Relaxed structures: Nb2CSn

The amount of O in Nb2CSn was varied, by putting it in place of one C atom in cells of 32 and 16 atoms. In each cell the atoms and the lattice relaxed.

O substituting for C in Nb2CSn (P63/mmc), 12.5% O, relaxed in r2SCAN (VASP):
{"group": "P-3m1", "cell": {"a": 6.555, "c": 13.671}, "sites": [["C", "1b", 0, 0, 0.5], ["C", "3e", 0, 0.5, 0], ["C", "3f", 0, 0.5, 0.5], ["Nb", "2d", "1/3", "2/3", 0.582], ["Nb", "2d", "1/3", "2/3", 0.9169], ["Nb", "6i", 0.1664, 0.3328, 0.4171], ["Nb", "6i", 0.1694, 0.3388, 0.0817], ["O", "1a", 0, 0, 0], ["Sn", "2d", "1/3", "2/3", 0.2481], ["Sn", "6i", 0.1663, 0.3326, 0.7505]]}

O substituting for C in Nb2CSn (P63/mmc), 12.5% O, relaxed in PBEsol (VASP):
{"group": "P-3m1", "cell": {"a": 6.479, "c": 13.66}, "sites": [["C", "1b", 0, 0, 0.5], ["C", "3e", 0, 0.5, 0], ["C", "3f", 0, 0.5, 0.5], ["Nb", "2d", "1/3", "2/3", 0.5823], ["Nb", "2d", "1/3", "2/3", 0.9168], ["Nb", "6i", 0.1665, 0.3329, 0.4168], ["Nb", "6i", 0.1688, 0.3375, 0.082], ["O", "1a", 0, 0, 0], ["Sn", "2d", "1/3", "2/3", 0.2484], ["Sn", "6i", 0.1665, 0.333, 0.7504]]}

O substituting for C in Nb2CSn (P63/mmc), 25% O, relaxed in r2SCAN (VASP):
16
Lattice="3.3083 0 0 -1.6541 2.8651 0 0 0 26.961" pbc="T T T"
O 0 0 0
Nb 0 1.91 1.008
Sn 1.654 0.955 3.286
Nb 0 1.91 5.565
C 0 0 6.68
Nb 1.654 0.955 7.806
Sn 0 1.91 10.084
Nb 1.654 0.955 12.365
C 0 0 13.481
Nb 0 1.91 14.596
Sn 1.654 0.955 16.877
Nb 0 1.91 19.155
C 0 0 20.281
Nb 1.654 0.955 21.396
Sn 0 1.91 23.675
Nb 1.654 0.955 25.953

O substituting for C in Nb2CSn (P63/mmc), 25% O, relaxed in PBEsol (VASP):
16
Lattice="3.2578 0 0 -1.6289 2.8213 0 0 0 27.0547" pbc="T T T"
O 0 0 0
Nb 0 1.881 1.041
Sn 1.629 0.94 3.304
Nb 0 1.881 5.584
C 0 0 6.708
Nb 1.629 0.94 7.843
Sn 0 1.881 10.12
Nb 1.629 0.94 12.399
C 0 0 13.527
Nb 0 1.881 14.656
Sn 1.629 0.94 16.934
Nb 0 1.881 19.211
C 0 0 20.347
Nb 1.629 0.94 21.47
Sn 0 1.881 23.751
Nb 1.629 0.94 26.014
